Relaxed structures: Cd5ZnO6

Biaxial strain was applied to Cd5ZnO6 in the (0001) plane. Positive strain is tensile. Indices refer to the conventional cell of the ordered crystal (P-3m1). The atoms and the rest of the lattice relaxed, so that the only stress is the imposed one.

Cd5ZnO6 (P-3m1), relaxed in PBEsol (Quantum ESPRESSO):
{"group": "P-3m1", "cell": {"a": 3.267, "c": 16.129}, "sites": [["Cd", "1a", 0, 0, 0], ["Cd", "2d", "1/3", "2/3", 0.1715], ["Cd", "2d", "1/3", "2/3", 0.657], ["O", "2c", 0, 0, 0.2574], ["O", "2d", "1/3", "2/3", 0.4303], ["O", "2d", "1/3", "2/3", 0.9142], ["Zn", "1b", 0, 0, 0.5]]}

Cd5ZnO6 (P-3m1), +1.5% biaxial strain in the (0001) plane, relaxed in PBEsol (Quantum ESPRESSO):
{"group": "P-3m1", "cell": {"a": 3.317, "c": 15.875}, "sites": [["Cd", "1a", 0, 0, 0], ["Cd", "2d", "1/3", "2/3", 0.1715], ["Cd", "2d", "1/3", "2/3", 0.657], ["O", "2c", 0, 0, 0.2574], ["O", "2d", "1/3", "2/3", 0.4302], ["O", "2d", "1/3", "2/3", 0.9142], ["Zn", "1b", 0, 0, 0.5]]}

Cd5ZnO6 (P-3m1), +3% biaxial strain in the (0001) plane, relaxed in PBEsol (Quantum ESPRESSO):
{"group": "P-3m1", "cell": {"a": 3.366, "c": 15.615}, "sites": [["Cd", "1a", 0, 0, 0], ["Cd", "2d", "1/3", "2/3", 0.1715], ["Cd", "2d", "1/3", "2/3", 0.657], ["O", "2c", 0, 0, 0.2573], ["O", "2d", "1/3", "2/3", 0.43], ["O", "2d", "1/3", "2/3", 0.9142], ["Zn", "1b", 0, 0, 0.5]]}

Cd5ZnO6 (P-3m1), +4.5% biaxial strain in the (0001) plane, relaxed in PBEsol (Quantum ESPRESSO):
{"group": "P-3m1", "cell": {"a": 3.415, "c": 15.352}, "sites": [["Cd", "1a", 0, 0, 0], ["Cd", "2d", "1/3", "2/3", 0.1714], ["Cd", "2d", "1/3", "2/3", 0.6572], ["O", "2c", 0, 0, 0.2572], ["O", "2d", "1/3", "2/3", 0.4297], ["O", "2d", "1/3", "2/3", 0.9143], ["Zn", "1b", 0, 0, 0.5]]}

Cd5ZnO6 (P-3m1), +4.5% biaxial strain in the (0001) plane, other dimensions held, relaxed in PBEsol (Quantum ESPRESSO):
{"group": "P-3m1", "cell": {"a": 3.415, "c": 16.13}, "sites": [["Cd", "1a", 0, 0, 0], ["Cd", "2d", "1/3", "2/3", 0.1712], ["Cd", "2d", "1/3", "2/3", 0.6577], ["O", "2c", 0, 0, 0.2569], ["O", "2d", "1/3", "2/3", 0.4293], ["O", "2d", "1/3", "2/3", 0.9144], ["Zn", "1b", 0, 0, 0.5]]}
